Al4SnSiSe2 (I-4)

Al4SnSiSe2 was built from Al2SiSe (I-42d) by replacing 50% of the Si by Sn in an ordered pattern.

Method
HSE06: hybrid DFT (VASP), gave the structure
r2SCAN: meta-GGA DFT (VASP), relaxed for itself
RPA@r2SCAN: random-phase approximation (VASP), at the HSE06 geometry

Computing times, on virtual CPUs of a shared Intel Xeon server
Method | k-points | One run
HSE06 (VASP) | 2×2×2 | not given
r2SCAN (VASP) | 6×6×6 | not given
rSCAN (GPAW) | 6×6×6 | 3.5 min on 6 CPUs
r2SCAN-L (VASP) | 6×6×6 | not given
HSE03 (VASP) | 3×3×3 | not given
RPA@r2SCAN (VASP) | n/a | not given
One run is the wall time to compute the 8-atom cell from scratch, at fixed geometry with those k-points, plus any analysis of its bands, orbitals and charges, which differs between methods. Semilocal runs correct the energies, forces and stresses of HSE06 (VASP) and HSE03 (VASP) for a coarse k-mesh, and a single run's time leaves them out. The RPA's time for a cell covers about twenty starts of its program, on the primitive cell and several k-meshes, which count as one run.

The RPA's numerical error is about 5 meV per atom in a crystal with a clear gap and 15 in one without, or at times three times that, so it doesn't resolve smaller differences. The HSE06 k-mesh is coarse, which can put its gap about 0.1 eV off.

Properties
Property | Method and value
Band gap (eV) | HSE06 gives 1.51, r2SCAN gives 1.18
Formation energy (eV/atom) | HSE06 gives −0.333, r2SCAN gives −0.322, RPA@r2SCAN gives −0.404
Volume per atom (Å³) | HSE06 gives 25.04, r2SCAN gives 25.05
Bulk modulus (GPa) | HSE06 gives 58, r2SCAN gives 59
Harmonic-mean electron mass (m_e) | r2SCAN gives 0.358
Harmonic-mean hole mass (m_e) | r2SCAN gives 0.49

In HSE06 the gap is indirect. The machine-learned potential PET-OMAD-S+D3(BJ) disagrees on the formation energy, giving −0.158 eV/atom.

Stability
At 0 K, PBEsol in the program VASP finds no imaginary vibration at the zone centre. Its HSE06 energy of mixing from Al2SiSe and Al2SnSe in the I-42d structure is +12 meV/atom.

Structure
The crystal is tetragonal (I-4). Its primitive cell in extended XYZ format, in Å:
8
Lattice="-2.9135 2.9135 5.8988 2.9135 -2.9135 5.8988 2.9135 2.9135 -5.8988" pbc="T T T"
Al 1.538 1.491 4.483
Al 4.405 1.375 1.416
Al 1.375 1.422 -1.416
Al -1.491 1.538 7.314
Sn 0 2.913 2.949
Si 0 0 0
Se 2.913 0 2.949
Se 0 0 5.899